Crystal record: NbTa3Se8 (C2/m)

This crystal was built from NbV3O8 (C2/m; itself made from VO2 by substitution) by replacing O by Se, then replacing V by Ta.

How was it computed?
Our DFT code relaxed the cell in r2SCAN, with our DFT code's soft PAW datasets, plane waves to 500 eV, Gaussian smearing of 0.1 eV. A copy was also relaxed with PBEsol (our DFT code) and the machine-learned potential PET-OMat-S.

Computing times, on virtual CPUs of a shared Intel Xeon (Granite Rapids) server
Method | k-points | One run
r2SCAN (our DFT code) | 5×5×5 | 3.4 min on 2 CPUs
r2SCAN (VASP) | 5×5×5 | not given
PBEsol (our DFT code) | 5×5×5 | 2.1 min on 1 CPU
r2SCAN (our DFT code, second run) | 5×5×5 | 4.5 min on 1 CPU
HSE06 (our DFT code) | 3×3×3 | 5 min on 2 CPUs
PET-OMat-S | n/a | under 1 s on 1 CPU
One run is the wall time to compute the 12-atom cell from scratch, at fixed geometry with those k-points, plus any analysis of its bands, orbitals and charges, which differs between methods.

The density of states is a broadened average over interpolated bands, and can be 20% or more from the value at the Fermi level itself.

Where are the atoms?
data_NbTa3Se8
_symmetry_space_group_name_H-M 'C2/m'
_symmetry_Int_Tables_number 12
_cell_length_a 11.796
_cell_length_b 6.979
_cell_length_c 6.536
_cell_angle_alpha 90
_cell_angle_beta 90.07
_cell_angle_gamma 90
loop_
_atom_site_label
_atom_site_fract_x
_atom_site_fract_y
_atom_site_fract_z
Se1 0.3703 0.2512 0.3354
Se2 0.121 0 0.1641
Se3 0.621 0 0.1616
Ta1 0.25 0.25 0
Ta2 0 0 0.5
Nb1 0 0.5 0.5

What does the calculation predict?
Property | Method and value
Formation energy (eV/atom) | r2SCAN gives −0.749, PBEsol gives −0.645, PET-OMat-S gives −0.611
Volume per atom (Å³) | r2SCAN gives 22.42, PBEsol gives 21.36, PET-OMat-S gives 22.77
Bulk modulus (GPa) | PET-OMat-S gives 65
Density of states within 0.4 eV of E_F (states/eV per atom) | r2SCAN gives 0.58, PBEsol gives 0.61

It has no band gap in r2SCAN, and the states at the Fermi level are mainly Ta d and Nb d.

What is known of its stability?
At 0 K, PET-OMat-S finds no imaginary vibration at the zone centre.